WHfMo2S5Se3 (Pm)

WHfMo2S5Se3 was built from WMo3S5Se3 (Pm; itself made from MoS2 by substitution) by replacing 33.3% of the Mo by Hf in an ordered pattern.

Our DFT code relaxed the cell in PBE+D3(BJ), with our DFT code's soft PAW datasets, plane waves to 420 eV, Gaussian smearing of 0.1 eV. That geometry also served for r2SCAN (VASP).

Computing times, on virtual CPUs of a shared Intel Xeon (Granite Rapids) server
Method | k-points | One run
PBE+D3(BJ) (our DFT code) | 5×9×3 | 4.6 min on 1 CPU
r2SCAN (VASP) | 5×9×3 | not given
One run is the wall time to compute the 12-atom cell from scratch, at fixed geometry with those k-points, plus any analysis of its bands, orbitals and charges, which differs between methods.

The density of states is a broadened average over interpolated bands, and can be 20% or more from the value at the Fermi level itself. The formation energy's elemental references include the S8 molecule.

data_WHfMo2S5Se3
_symmetry_space_group_name_H-M 'Pm'
_symmetry_Int_Tables_number 6
_cell_length_a 5.718
_cell_length_b 3.272
_cell_length_c 12.274
_cell_angle_alpha 90
_cell_angle_beta 90.75
_cell_angle_gamma 90
loop_
_atom_site_label
_atom_site_fract_x
_atom_site_fract_y
_atom_site_fract_z
S1 0.3324 0.5 0.6235
S2 0.1575 0 0.3882
S3 0.3385 0.5 0.8728
S4 0.1542 0 0.1216
S5 0.6793 0.5 0.3766
Se1 0.8324 0 0.6132
Se2 0.841 0 0.8829
Se3 0.671 0.5 0.1157
Hf1 0.3152 0.5 0.2557
Mo1 0.1758 0 0.748
Mo2 0.6615 0.5 0.7482
W1 0.8411 0 0.2536

Its PBE+D3(BJ) energy of mixing from WMo3S5Se3 and WHf3S5Se3 in the Pm structure is +34 meV/atom.

Formation energy (eV/atom): PBE+D3(BJ) gives −0.928
Volume per atom (Å³): PBE+D3(BJ) gives 19.13
Density of states within 0.4 eV of E_F (states/eV per atom): PBE+D3(BJ) gives 0.27, r2SCAN gives 0.23

It has no band gap in PBE+D3(BJ).